Relaxed structures: Cs2Pd3Se4

In Cs2Pd3Se4, every Cs atom was replaced by Na, K or Rb. Each began in the structure of Cs2Pd3Se4, and the atoms and the lattice relaxed within its symmetry.

Cs2Pd3Se4 (Fmmm), relaxed in AM05 (VASP):
{"group": "Fmmm", "cell": {"a": 6.52, "b": 11.1, "c": 14.902}, "sites": [["Cs", "8i", 0, 0, 0.3504], ["Pd", "4a", 0, 0, 0], ["Pd", "8e", 0.25, 0.25, 0], ["Se", "16m", 0, 0.1676, 0.1069]]}

Cs2Pd3Se4 (Fmmm), relaxed in r2SCAN+D3(BJ) (our DFT code):
{"group": "Fmmm", "cell": {"a": 6.5, "b": 11.109, "c": 14.124}, "sites": [["Cs", "8i", 0, 0, 0.3453], ["Pd", "4a", 0, 0, 0], ["Pd", "8e", 0.25, 0.25, 0], ["Se", "16m", 0, 0.1678, 0.1147]]}

Cs2Pd3Se4 (Fmmm), relaxed in rMS-RPBEl (VASP) (doubtful: it relaxed to a cell whose proportions differ from the given one's by over 8%):
{"group": "Fmmm", "cell": {"a": 6.613, "b": 11.294, "c": 16.392}, "sites": [["Cs", "8i", 0, 0, 0.3578], ["Pd", "4a", 0, 0, 0], ["Pd", "8e", 0.25, 0.25, 0], ["Se", "16m", 0, 0.1674, 0.0968]]}

Cs2Pd3Se4 (Fmmm), relaxed in HISS (our DFT code):
{"group": "Fmmm", "cell": {"a": 6.554, "b": 11.092, "c": 14.754}, "sites": [["Cs", "8i", 0, 0, 0.3427], ["Pd", "4a", 0, 0, 0], ["Pd", "8e", 0.25, 0.25, 0], ["Se", "16m", 0, 0.1681, 0.1079]]}

Cs2Pd3Se4 (Fmmm), relaxed in rev-vdW-DF2 (CP2K):
{"group": "Fmmm", "cell": {"a": 6.584, "b": 11.243, "c": 14.038}, "sites": [["Cs", "8i", 0, 0, 0.351], ["Pd", "4a", 0, 0, 0], ["Pd", "8e", 0.25, 0.25, 0], ["Se", "16m", 0, 0.1679, 0.1173]]}

Na2Pd3Se4 (Fmmm), relaxed in PBEsol (our DFT code):
{"group": "Fmmm", "cell": {"a": 5.888, "b": 11.288, "c": 11.947}, "sites": [["Na", "8i", 0, 0, 0.3582], ["Pd", "4a", 0, 0, 0], ["Pd", "8e", 0.25, 0.25, 0], ["Se", "16m", 0, 0.1583, 0.1397]]}

Na2Pd3Se4 (Fmmm), relaxed in r2SCAN+D3(BJ) (our DFT code):
{"group": "Fmmm", "cell": {"a": 5.792, "b": 11.526, "c": 11.897}, "sites": [["Na", "8i", 0, 0, 0.3546], ["Pd", "4a", 0, 0, 0], ["Pd", "8e", 0.25, 0.25, 0], ["Se", "16m", 0, 0.1551, 0.1406]]}

Na2Pd3Se4 (Fmmm), relaxed in rMS-RPBEl (VASP):
{"group": "Fmmm", "cell": {"a": 6.067, "b": 11.338, "c": 12.675}, "sites": [["Na", "8i", 0, 0, 0.3596], ["Pd", "4a", 0, 0, 0], ["Pd", "8e", 0.25, 0.25, 0], ["Se", "16m", 0, 0.1594, 0.1303]]}

Na2Pd3Se4 (Fmmm), relaxed in HISS (our DFT code):
{"group": "Fmmm", "cell": {"a": 6.002, "b": 11.442, "c": 12.198}, "sites": [["Na", "8i", 0, 0, 0.3467], ["Pd", "4a", 0, 0, 0], ["Pd", "8e", 0.25, 0.25, 0], ["Se", "16m", 0, 0.158, 0.1337]]}

K2Pd3Se4 (Fmmm), relaxed in HSE06 (our DFT code):
{"group": "Fmmm", "cell": {"a": 6.437, "b": 10.983, "c": 13.525}, "sites": [["K", "8i", 0, 0, 0.3498], ["Pd", "4a", 0, 0, 0], ["Pd", "8e", 0.25, 0.25, 0], ["Se", "16m", 0, 0.1672, 0.1202]]}

K2Pd3Se4 (Fmmm), relaxed in r2SCAN+D3(BJ) (our DFT code):
{"group": "Fmmm", "cell": {"a": 6.257, "b": 10.983, "c": 12.985}, "sites": [["K", "8i", 0, 0, 0.3521], ["Pd", "4a", 0, 0, 0], ["Pd", "8e", 0.25, 0.25, 0], ["Se", "16m", 0, 0.1652, 0.1281]]}

K2Pd3Se4 (Fmmm), relaxed in rMS-RPBEl (VASP):
{"group": "Fmmm", "cell": {"a": 6.505, "b": 11.051, "c": 14.356}, "sites": [["K", "8i", 0, 0, 0.3571], ["Pd", "4a", 0, 0, 0], ["Pd", "8e", 0.25, 0.25, 0], ["Se", "16m", 0, 0.1675, 0.1129]]}

K2Pd3Se4 (Fmmm), relaxed in HISS (our DFT code):
{"group": "Fmmm", "cell": {"a": 6.439, "b": 10.942, "c": 13.468}, "sites": [["K", "8i", 0, 0, 0.3463], ["Pd", "4a", 0, 0, 0], ["Pd", "8e", 0.25, 0.25, 0], ["Se", "16m", 0, 0.1675, 0.1201]]}

Rb2Pd3Se4 (Fmmm), relaxed in PBEsol (our DFT code):
{"group": "Fmmm", "cell": {"a": 6.413, "b": 10.944, "c": 13.53}, "sites": [["Pd", "4a", 0, 0, 0], ["Pd", "8e", 0.25, 0.25, 0], ["Rb", "8i", 0, 0, 0.3509], ["Se", "16m", 0, 0.1677, 0.1201]]}

Rb2Pd3Se4 (Fmmm), relaxed in r2SCAN (our DFT code):
{"group": "Fmmm", "cell": {"a": 6.467, "b": 11.038, "c": 13.84}, "sites": [["Pd", "4a", 0, 0, 0], ["Pd", "8e", 0.25, 0.25, 0], ["Rb", "8i", 0, 0, 0.3491], ["Se", "16m", 0, 0.1674, 0.1183]]}

Rb2Pd3Se4 (Fmmm), relaxed in AM05 (VASP):
{"group": "Fmmm", "cell": {"a": 6.463, "b": 10.983, "c": 14.041}, "sites": [["Pd", "4a", 0, 0, 0], ["Pd", "8e", 0.25, 0.25, 0], ["Rb", "8i", 0, 0, 0.3526], ["Se", "16m", 0, 0.1678, 0.1148]]}

Rb2Pd3Se4 (Fmmm), relaxed in r2SCAN+D3(BJ) (our DFT code):
{"group": "Fmmm", "cell": {"a": 6.39, "b": 10.997, "c": 13.445}, "sites": [["Pd", "4a", 0, 0, 0], ["Pd", "8e", 0.25, 0.25, 0], ["Rb", "8i", 0, 0, 0.3496], ["Se", "16m", 0, 0.1671, 0.1223]]}

Rb2Pd3Se4 (Fmmm), relaxed in rMS-RPBEl (VASP):
{"group": "Fmmm", "cell": {"a": 6.567, "b": 11.159, "c": 15.139}, "sites": [["Pd", "4a", 0, 0, 0], ["Pd", "8e", 0.25, 0.25, 0], ["Rb", "8i", 0, 0, 0.3565], ["Se", "16m", 0, 0.1676, 0.1059]]}

Rb2Pd3Se4 (Fmmm), relaxed in HISS (our DFT code):
{"group": "Fmmm", "cell": {"a": 6.505, "b": 10.992, "c": 13.989}, "sites": [["Pd", "4a", 0, 0, 0], ["Pd", "8e", 0.25, 0.25, 0], ["Rb", "8i", 0, 0, 0.3448], ["Se", "16m", 0, 0.1681, 0.1148]]}

Rb2Pd3Se4 (Fmmm), relaxed in rev-vdW-DF2 (CP2K):
{"group": "Fmmm", "cell": {"a": 6.471, "b": 11.15, "c": 13.432}, "sites": [["Pd", "4a", 0, 0, 0], ["Pd", "8e", 0.25, 0.25, 0], ["Rb", "8i", 0, 0, 0.3538], ["Se", "16m", 0, 0.1671, 0.1244]]}

Rb2Pd3Se4 (Fmmm), held on the lattice of Cs2Pd3Se4, relaxed in HSE06 (our DFT code):
{"group": "Fmmm", "cell": {"a": 6.575, "b": 11.153, "c": 14.876}, "sites": [["Pd", "4a", 0, 0, 0], ["Pd", "8e", 0.25, 0.25, 0], ["Rb", "8i", 0, 0, 0.3532], ["Se", "16m", 0, 0.1677, 0.1076]]}

Rb2Pd3Se4 (Fmmm), held on the lattice of Cs2Pd3Se4, relaxed in PBEsol (our DFT code):
{"group": "Fmmm", "cell": {"a": 6.481, "b": 11.044, "c": 14.215}, "sites": [["Pd", "4a", 0, 0, 0], ["Pd", "8e", 0.25, 0.25, 0], ["Rb", "8i", 0, 0, 0.3537], ["Se", "16m", 0, 0.1675, 0.1134]]}

Rb2Pd3Se4 (Fmmm), held on the lattice of Cs2Pd3Se4, relaxed in r2SCAN (our DFT code):
{"group": "Fmmm", "cell": {"a": 6.553, "b": 11.16, "c": 14.563}, "sites": [["Pd", "4a", 0, 0, 0], ["Pd", "8e", 0.25, 0.25, 0], ["Rb", "8i", 0, 0, 0.3521], ["Se", "16m", 0, 0.1674, 0.1114]]}

Rb2Pd3Se4 (Fmmm), held on the lattice of Cs2Pd3Se4, relaxed in r2SCAN+D3(BJ) (our DFT code):
{"group": "Fmmm", "cell": {"a": 6.498, "b": 11.107, "c": 14.134}, "sites": [["Pd", "4a", 0, 0, 0], ["Pd", "8e", 0.25, 0.25, 0], ["Rb", "8i", 0, 0, 0.3495], ["Se", "16m", 0, 0.1672, 0.1154]]}

Rb2Pd3Se4 (Fmmm), held on the lattice of Cs2Pd3Se4, relaxed in rMS-RPBEl (VASP) (doubtful: it relaxed to a cell whose proportions differ from the given one's by over 8%):
{"group": "Fmmm", "cell": {"a": 6.613, "b": 11.293, "c": 16.376}, "sites": [["Pd", "4a", 0, 0, 0], ["Pd", "8e", 0.25, 0.25, 0], ["Rb", "8i", 0, 0, 0.3686], ["Se", "16m", 0, 0.1674, 0.0972]]}

Rb2Pd3Se4 (Fmmm), held on the lattice of Cs2Pd3Se4, relaxed in HISS (our DFT code):
{"group": "Fmmm", "cell": {"a": 6.555, "b": 11.094, "c": 14.729}, "sites": [["Pd", "4a", 0, 0, 0], ["Pd", "8e", 0.25, 0.25, 0], ["Rb", "8i", 0, 0, 0.3489], ["Se", "16m", 0, 0.1679, 0.1085]]}
